Relaxed structures: Y2Al3SnSi

In Y2Al3SnSi, one Sn atom in 4 was replaced by As, In or Sb. All runs used one cell of 28 atoms, in which the atoms and the lattice relaxed.

As substituting for Sn in Y2Al3SnSi (Cm), 1 in 4, relaxed in PBEsol:
28
Lattice="-1.2299 4.0782 6.6571 -1.2299 -4.0782 6.6571 10.3213 0 0.1221" pbc="T T T"
Al 2.904 0 0.747
Y 6.035 0 2.239
As 8.858 0 2.587
Si 0.25 0 4.319
Si 5.43 -2.028 4.398
Si 5.43 2.028 4.398
Y 8.282 -2 4.73
Y 3.116 0 4.716
Y 8.282 2 4.73
Al 0.942 -2.036 5.763
Al 0.942 2.036 5.763
Al 6.094 0 5.897
Al -1.092 0 6.647
Al 4.045 -2.068 6.707
Al 4.045 2.068 6.707
Al 1.686 0 7.431
Al 6.881 -2.102 7.499
Al 6.881 2.102 7.499
Y -0.502 -2.096 8.787
Y 4.695 0 8.833
Y -0.502 2.096 8.787
Sn 2.425 -2.064 9.124
Sn 2.425 2.064 9.124
Sn 7.586 0 9.172
Si -0.982 0 10.982
Y 1.881 0 11.337
Al 4.874 0 12.46
Al -2.401 0 13.257

In substituting for Sn in Y2Al3SnSi (Cm), 1 in 4, relaxed in PBEsol:
28
Lattice="-1.2278 4.1113 6.6681 -1.2278 -4.1113 6.6681 10.4039 0 0.1415" pbc="T T T"
Al 2.933 0 0.76
Y 5.98 0 2.217
In 8.899 0 2.543
Si 0.262 0 4.305
Si 5.473 -2.054 4.409
Si 5.473 2.054 4.409
Y 3.155 0 4.724
Y 8.35 -2.055 4.775
Y 8.35 2.055 4.775
Al 0.95 -2.043 5.774
Al 0.95 2.043 5.774
Al 6.191 0 5.862
Al -1.112 0 6.637
Al 4.104 -2.056 6.721
Al 4.104 2.056 6.721
Al 6.921 -2.074 7.536
Al 1.719 0 7.455
Al 6.921 2.074 7.536
Y -0.437 -2.046 8.813
Y -0.437 2.046 8.813
Y 4.757 0 8.89
Sn 2.475 -2.063 9.156
Sn 7.68 0 9.218
Sn 2.475 2.063 9.156
Si -0.966 0 11.02
Y 1.92 0 11.376
Al 4.941 0 12.511
Al -2.386 0 13.332

Sb substituting for Sn in Y2Al3SnSi (Cm), 1 in 4, relaxed in PBEsol:
28
Lattice="-1.2282 4.0962 6.6976 -1.2282 -4.0962 6.6976 10.393 0 0.1389" pbc="T T T"
Al 2.967 0 0.788
Y 5.983 0 2.211
Sb 8.887 0 2.581
Si 5.477 -2.052 4.423
Si 0.295 0 4.404
Si 5.477 2.052 4.423
Y 3.147 0 4.736
Y 8.351 -2.046 4.822
Y 8.351 2.046 4.822
Al 0.967 -2.062 5.818
Al 0.967 2.062 5.818
Al 6.119 0 5.869
Al 4.062 -2.051 6.744
Al -1.121 0 6.696
Al 4.062 2.051 6.744
Al 6.896 -2.025 7.513
Al 1.707 0 7.462
Al 6.896 2.025 7.513
Y -0.462 -2.063 8.844
Y -0.462 2.063 8.844
Y 4.744 0 8.895
Sn 2.454 -2.043 9.197
Sn 2.454 2.043 9.197
Sn 7.644 0 9.276
Si -0.942 0 11.035
Y 1.924 0 11.439
Al 4.921 0 12.578
Al -2.273 0 13.345
